CuSeO3 (P21/m)

CuSeO3 was modelled from AgTeO3 (P21/m) by replacing Te by Se, then replacing Ag by Cu.

PBEsol: plane-wave DFT (VASP), gave the structure
SevenNet-0: machine-learned potential, relaxed for itself

Computing times, on virtual CPUs of a shared Intel Xeon server
Method | k-points | One run
PBEsol (VASP) | 6×4×5 | not given
r2SCAN (GPAW) | 6×4×5 | 26 min on 8 CPUs
HSE06 (VASP) | 3×2×3 | not given
SevenNet-0 | n/a | under 1 s on 1 CPU
One run is the wall time to compute the 20-atom cell from scratch, at fixed geometry with those k-points, plus any analysis of its bands, orbitals and charges, which differs between methods.

A machine-learned potential finds that this structure, once disturbed, distorts and gains at least 165 meV per atom. PBEsol often misses the gap of magnetic compounds like this one. The density of states is a broadened average over interpolated bands, and can be 20% or more from the value at the Fermi level itself. Bulk CuSeO3 was computed with parallel spins. At its relaxed geometry under PBEsol, one antiparallel start ends within 15 meV per magnetic atom, so the true order is left open.

Property | PBEsol | SevenNet-0
Formation energy (eV/atom) | −0.555 | −0.499
Spin moment per atom (μB) | 0.09 | n/a
Volume per atom (Å³) | 11.22 | 12.35
Density of states within 0.4 eV of E_F (states/eV per atom) | 0.45 | n/a

It has no band gap in PBEsol, and the states at the Fermi level are mainly Cu d and O p. r2SCAN in the program GPAW disagrees on the density of states within 0.4 eV of E_F, giving 0.31 states/eV per atom. PBEsol+DMFT in the program w2dynamics has no result, as it moved more charge than its fixed density allows.

A sample of this composition has been made, with a cell that fits Pnma (Escamilla et al., 2002).

At 0 K, SevenNet-0 finds it unstable, with imaginary vibration at the zone centre (down to 459i cm⁻¹).

The crystal is monoclinic (P21/m). Its primitive cell in fractional coordinates:
a, b, c = 5.063, 7.36, 6.1 Å; α, β, γ = 90°, 99.12°, 90°
O 0.6694 0.75 0.0014
O 0.3306 0.25 0.9986
O 0.8601 0.75 0.4591
O 0.1399 0.25 0.5409
O 0.2333 0.5476 0.2829
O 0.7667 0.4524 0.7171
O 0.7667 0.0476 0.7171
O 0.2333 0.9524 0.2829
O 0.2511 0.5726 0.7767
O 0.7489 0.4274 0.2233
O 0.7489 0.0726 0.2233
O 0.2511 0.9274 0.7767
Cu 0 0.5 0
Cu 0 0 0
Cu 0.4847 0.75 0.2709
Cu 0.5153 0.25 0.7291
Se 0 0.5 0.5
Se 0 0 0.5
Se 0.4919 0.75 0.7426
Se 0.5081 0.25 0.2574